Relaxed structures: NbTa3Si4

In NbTa3Si4, every Si atom was replaced by Al or Ge. Each began in the structure of NbTa3Si4, and the atoms and the lattice relaxed within its symmetry.

NbTa3Ge4 (Pmmm), unstable to distortion according to a learned potential, relaxed in PBE (VASP):
{"group": "Pmmm", "cell": {"a": 3.539, "b": 4.831, "c": 7.963}, "sites": [["Ge", "2r", 0, 0.5, 0.2505], ["Ge", "2s", 0.5, 0, 0.2502], ["Nb", "1c", 0, 0, 0.5], ["Ta", "1a", 0, 0, 0], ["Ta", "1f", 0.5, 0.5, 0], ["Ta", "1h", 0.5, 0.5, 0.5]]}

NbTa3Ge4 (Pmmm), held on the lattice of NbTa3Si4, relaxed in PBE (VASP):
{"group": "Pmmm", "cell": {"a": 3.564, "b": 4.708, "c": 7.553}, "sites": [["Ge", "2r", 0, 0.5, 0.2504], ["Ge", "2s", 0.5, 0, 0.2504], ["Nb", "1c", 0, 0, 0.5], ["Ta", "1a", 0, 0, 0], ["Ta", "1f", 0.5, 0.5, 0], ["Ta", "1h", 0.5, 0.5, 0.5]]}
